InAl2AsBi2 (P3m1)

This crystal was modelled from InGa2AsSb2 (P3m1; itself made from GaSb by substitution) by replacing Ga by Al, then replacing Sb by Bi.

Structure relaxed by r2SCAN in our DFT code. Relaxed separately: the hybrid HSE06 (our DFT code), PBEsol (our DFT code) and the machine-learned potential PET-MAD-S 1.6.

Computing times, on virtual CPUs of a shared AMD EPYC server
Method | k-points | One run
r2SCAN (our DFT code) | 9×9×3 | 43 s on 1 CPU
r2SCAN (VASP) | 9×9×3 | not given
PBEsol (our DFT code) | 9×9×3 | 35 s on 1 CPU
MS2 (GPAW) | 9×9×3 | not given
MS1 (VASP) | 9×9×3 | not given
HSE06 (our DFT code) | 9×9×3 | 61 s on 6 CPUs
PET-MAD-S 1.6 | n/a | under 1 s on 1 CPU
One run is the wall time to compute the 6-atom cell from scratch, at fixed geometry with those k-points, plus any analysis of its bands, orbitals and charges, which differs between methods.

HSE06 tends to make a metal's bands too wide and its moments too large, so a GGA is often nearer to measurement. The density of states is a broadened average over interpolated bands, and can be 20% or more from the value at the Fermi level itself.

Property | Method and value
Formation energy (eV/atom) | r2SCAN gives −0.105, HSE06 gives −0.110, PBEsol gives 0.026, PET-MAD-S 1.6 gives −0.107
Volume per atom (Å³) | r2SCAN gives 30.87, HSE06 gives 30.74, PBEsol gives 30.58, PET-MAD-S 1.6 gives 30.86
Bulk modulus (GPa) | HSE06 gives 48, PBEsol gives 46, PET-MAD-S 1.6 gives 47
Density of states at E_F (states/eV per atom) | r2SCAN gives 0.06, HSE06 gives 0.04, PBEsol gives 0.10
Shear modulus (GPa) | HSE06 gives 25, PBEsol gives 19, PET-MAD-S 1.6 gives 24
Debye temperature from elasticity (K) | HSE06 gives 216, PBEsol gives 192, PET-MAD-S 1.6 gives 213

It has no band gap in r2SCAN, and the states at the Fermi level are mainly Bi p. It has none in HSE06 either.

At 0 K, r2SCAN finds no imaginary vibration at the zone centre.

The crystal is trigonal (P3m1). Its primitive cell in fractional coordinates:
a, b, c = 4.418, 4.418, 10.957 Å; α, β, γ = 90°, 90°, 120°
Al 0.6667 0.3333 0.3217
Al 0.3333 0.6667 0.6607
As 0 0 0.2629
In 0 0 0.0207
Bi 0.6667 0.3333 0.5735
Bi 0.3333 0.6667 0.9103